Monoclinic SnGe5Te6 from first principles

The starting structure is that of GeTe (Fm-3m), with 1/6 of the Ge replaced by Sn in one ordered arrangement.

The geometry is from r2SCAN (VASP, 500 eV cutoff) under symmetry constraints. Values from PBEsol (VASP) and the machine-learned potential PET-OMat-S follow a separate relaxation.

Computing times, on virtual CPUs of a shared AMD EPYC server
Method | k-points | One run
r2SCAN (VASP) | 3×6×2 | not given
r2SCAN (GPAW) | 3×6×2 | 3.9 min on 6 CPUs
PBEsol (VASP) | 3×6×2 | not given
mBJ (VASP) | 3×6×2 | not given
PET-OMat-S | n/a | under 1 s on 1 CPU
One run is the wall time to compute the 12-atom cell from scratch, at fixed geometry with those k-points, plus any analysis of its bands, orbitals and charges, which differs between methods.

A machine-learned potential finds that this structure, once disturbed, distorts and gains at least 21 meV per atom.

Method | Formation energy (eV/atom) | Volume per atom (Å³) | Bulk modulus (GPa)
r2SCAN | −0.032 | 27.54 | n/a
PBEsol | −0.110 | 26.63 | n/a
PET-OMat-S | −0.109 | 28.05 | 43

It has no band gap in r2SCAN. mBEEF in the program VASP has no result, as its relaxation didn't settle in 14 steps.

At 0 K, PET-OMat-S finds it unstable, with imaginary vibration at the zone centre (down to 92i cm⁻¹).

data_SnGe5Te6
_symmetry_space_group_name_H-M 'P2/m'
_symmetry_Int_Tables_number 10
_cell_length_a 7.408
_cell_length_b 4.26
_cell_length_c 10.471
_cell_angle_alpha 90
_cell_angle_beta 90.13
_cell_angle_gamma 90
loop_
_atom_site_label
_atom_site_fract_x
_atom_site_fract_y
_atom_site_fract_z
Ge1 0.3348 0 0.3385
Ge2 0.5 0.5 0
Ge3 0.1684 0.5 0.6639
Sn1 0 0 0
Te1 0.6578 0 0.1714
Te2 0.5 0.5 0.5
Te3 0 0 0.5
Te4 0.1755 0.5 0.1772

Sn has 6 Te at 3.11 Å; Ge has 6 Te at 2.96 to 3.05 Å.